Crystal record: Sr2EuIn7 (Cmcm)

The starting structure is that of K2SrIn7 (Cmcm), with Sr replaced by Eu, and K replaced by Sr.

VASP relaxed the atoms and the lattice in PBE+U, with PBE PAW potentials (Sr_sv, In_d, Eu), a 520 eV cutoff, Gaussian smearing of 0.1 eV, U = 6 eV on Eu f and 6×6×2 k-points along the computed cell's own vectors. The spins are collinear and spin–orbit coupling is left out, so no moment has an orbital part. An atom's moment is the part within a sphere round it, so the atoms' moments needn't add up to the cell's. In a test, a search of spin orders like the one below ended with antiparallel spins for three in four known antiferromagnets, and with parallel ones for seven in eight ferromagnets.

Computing times, on virtual CPUs of a shared server
Method | k-points | Work | Runs | Total CPU time
PBE+U (VASP) | 6×6×2 | 1 cell of 20 atoms, relaxed | 11 | 56 h
A total includes any relaxation, mostly from another method's geometry, and further runs for band edges, spin states, other properties or references, whose cells and meshes can differ.

The PBE+U formation energy is against the pure elements, each relaxed by the same method, and has no fitted corrections. In a test on known compounds, such values lay typically 0.05 eV per atom from measured enthalpies, and over 0.18 in one case of ten. It doesn't show whether the crystal is stable against other compounds.

Net spin moment of the 20-atom cell: PBE+U gives 0.00 μB
Formation energy: PBE+U gives −0.402 eV/atom
Volume: PBE+U gives 30.16 Å³ per atom

In PBE+U the state given has antiparallel spins that cancel, and no gap or one of under 0.1 eV. Its spins started with sizes of 7 μB on Eu. The crystal was first relaxed from a start with parallel spins, and one other pattern of signs was then tried at that geometry. That lay 1 meV per atom of Eu below the first state, so it was relaxed in its turn and is the one given. The first had parallel spins, with a net moment of 14.23 μB for this cell. So small a difference leaves the true order open. The relaxation kept the symmetry of the atoms and their starting spins. Any distortions of under 0.02 Å were then averaged out.

The crystal is orthorhombic (Cmcm). Its 20-atom cell in extended XYZ format, in Å:
20
Lattice="2.5416 -6.0256 0 2.5416 6.0256 0 0 0 19.6928" pbc="T T T"
Sr 2.542 -4.368 8.669
Sr 2.542 4.368 18.515
Sr 2.542 4.368 11.024
Sr 2.542 -4.368 1.178
In 2.542 4.174 7.326
In 2.542 -4.174 17.172
In 2.542 -4.174 12.367
In 2.542 4.174 2.521
In 2.542 -0.883 8.594
In 2.542 0.883 18.441
In 2.542 0.883 11.098
In 2.542 -0.883 1.252
In 2.542 5.811 14.77
In 2.542 -5.811 4.923
In 2.542 1.291 6.427
In 2.542 -1.291 16.273
In 2.542 -1.291 13.266
In 2.542 1.291 3.42
Eu 2.542 2.258 14.77
Eu 2.542 -2.258 4.923

Spin moments in μB, in the same order of atoms:
PBE+U: 0.00 0.00 0.00 0.00 0.00 0.00 0.00 0.00 0.00 0.00 0.00 0.00 0.00 0.00 0.00 0.00 0.00 0.00 6.76 −6.76